Cu2CdZrS2Se2 (Fmm2)

This crystal was modelled from Cu2CdSnS2Se2 (Fmm2) by replacing Sn by Zr.

Structure relaxed by r2SCAN in our DFT code. Relaxed separately: the hybrid HSE06 (our DFT code), PBEsol (our DFT code) and the machine-learned potential SevenNet-0.

Computing times, on virtual CPUs of a shared AMD EPYC server
Method | k-points | One run
r2SCAN (our DFT code) | 7×7×7 | 2.8 min on 1 CPU
PBEsol (our DFT code) | 7×7×7 | 87 s on 1 CPU
MS-PBEl (VASP) | 7×7×7 | not given
r2SCAN (our DFT code, second run) | 7×7×7 | 98 s on 1 CPU
HISS (our DFT code) | 7×7×7 | 83 s on 8 CPUs
HSE06 (our DFT code) | 7×7×7 | 73 s on 8 CPUs
SevenNet-0 | n/a | under 1 s on 1 CPU
One run is the wall time to compute the 8-atom cell from scratch, at fixed geometry with those k-points, plus any analysis of its bands, orbitals and charges, which differs between methods.

The formation energy's elemental references include the S8 molecule.

data_Cu2CdZrS2Se2
_symmetry_space_group_name_H-M 'Fmm2'
_symmetry_Int_Tables_number 42
_cell_length_a 8.054
_cell_length_b 8.136
_cell_length_c 11.128
_cell_angle_alpha 90
_cell_angle_beta 90
_cell_angle_gamma 90
loop_
_atom_site_label
_atom_site_fract_x
_atom_site_fract_y
_atom_site_fract_z
S1 0 0.2549 0.1007
Cu1 0.25 0.25 0.0021
Se1 0.2608 0 0.3771
Cd1 0 0 0.2347
Zr1 0 0 0.7267

Zr has 2 S at 2.44 and 2 Se at 2.55 Å; Cd has 2 S at 2.55 and 2 Se at 2.63 Å; Cu has 2 S at 2.29 and 2 Se at 2.47 Å.

Property | r2SCAN | HSE06 | PBEsol | SevenNet-0
Band gap (eV) | 1.13 | 1.95 | 0.87 | n/a
Formation energy (eV/atom) | −0.838 | −0.848 | −0.665 | −0.658
Volume per atom (Å³) | 22.79 | 23.21 | 22.09 | 23.51
Bulk modulus (GPa) | n/a | n/a | n/a | 55
Harmonic-mean electron mass (m_e) | 0.756 | n/a | n/a | n/a
Harmonic-mean hole mass (m_e) | n/a | 1.02 | n/a | n/a
Highest TO phonon at Γ (cm⁻¹) | 357 | n/a | 358 | 332

In r2SCAN the gap is indirect; the valence edge is mainly Cu d and Se p; the conduction edge is mainly Zr d.

At 0 K, r2SCAN finds no imaginary vibration at the zone centre.